BaSr2GaO4F (I4/mcm)

The starting structure is a calculated one from the Materials Cloud three-dimensional crystals database, as copied in the data set Massive Atomic Diversity.

How was it computed?
VASP relaxed the cell in HSE06, with PBE PAW potentials (O, F, Ga_d, Sr_sv, Ba_sv_GW), a 520 eV cutoff, Gaussian smearing of 0.02 eV, 25% exact exchange screened at 0.2 1/Å, and energies, forces and stresses corrected to twice the k-points along each axis by r2SCAN's change. That geometry also served for SCAN (GPAW). A copy was also relaxed with r2SCAN (VASP) and the machine-learned potential SevenNet-l3i5+D3(BJ).

Computing times, on virtual CPUs of a shared AMD EPYC server
Method | k-points | One run
HSE06 (VASP) | 2×2×2 | not given
r2SCAN (VASP) | 4×4×4 | not given
SCAN (GPAW) | 4×4×4 | 12 min on 8 CPUs
HLE17 (VASP) | 4×4×4 | not given
DD-PBE0 (VASP) | 2×2×2 | not given
HSE06+BSE (VASP) | 4×4×4 | not given
SevenNet-l3i5+D3(BJ) | n/a | under 1 s on 1 CPU
One run is the wall time to compute the 18-atom cell from scratch, at fixed geometry with those k-points, plus any analysis of its bands, orbitals and charges, which differs between methods. One run of DD-PBE0 (VASP) leaves out the run for its permittivity. Semilocal runs correct the energies, forces and stresses of HSE06 (VASP) for a coarse k-mesh, and a single run's time leaves them out. The time of a method with +BSE in its name includes its semilocal bands and screening, but not the run whose gap it borrows.

The HSE06 k-mesh is coarse, which can put its gap about 0.1 eV off.

Where are the atoms?
{"space_group": "I4/mcm (No. 140)", "abc_angstrom": [6.915, 6.915, 11.442], "angles": [90, 90, 90], "sites": [["O", "16l", 0.143, 0.357, 0.1426], ["F", "4c", 0, 0, 0], ["Ga", "4b", 0, 0.5, 0.25], ["Sr", "8h", 0.3321, 0.1679, 0], ["Ba", "4a", 0, 0, 0.25]]}

What does the calculation predict?
Property | Method and value
Band gap (eV) | HSE06 gives 5.71, r2SCAN gives 4.73, SCAN gives 4.69
Formation energy (eV/atom) | HSE06 gives −2.890, r2SCAN gives −3.081, SevenNet-l3i5+D3(BJ) gives −2.891
Volume per atom (Å³) | HSE06 gives 15.20, r2SCAN gives 15.19, SevenNet-l3i5+D3(BJ) gives 15.33
Bulk modulus (GPa) | SevenNet-l3i5+D3(BJ) gives 88
Harmonic-mean electron mass (m_e) | r2SCAN gives 0.407

In HSE06 the gap is indirect; the valence edge is mainly O p. Excitons were added by the Bethe-Salpeter equation (HSE06+BSE, in VASP), on r2SCAN bands moved rigidly to the gap of HSE06. In tests, such excitons' binding energies lay 10 to 90% above those of published calculations. The ions are held still. In a polar crystal their screening weakens the real binding, at times severalfold if it is well under 1 eV. The equation's k-mesh and limited bands can put its refractive index 5% off, or 10% near the absorption edge. HSE06's gap is often 1 to 3 eV too narrow in a wide-gap crystal, and about 1 eV in a thin film, which puts the excitons too low by as much, and an index up to 15% too high. In HSE06+BSE, the lowest direct exciton's binding energy is 0.71 eV, the lowest bright exciton's energy is 5.14 eV and the mean refractive index at 589 nm is 1.90. The binding energy counts from the smallest direct gap, and that exciton is bright.

What is known of its stability?
At 0 K, SevenNet-l3i5+D3(BJ) finds no imaginary vibration at the zone centre.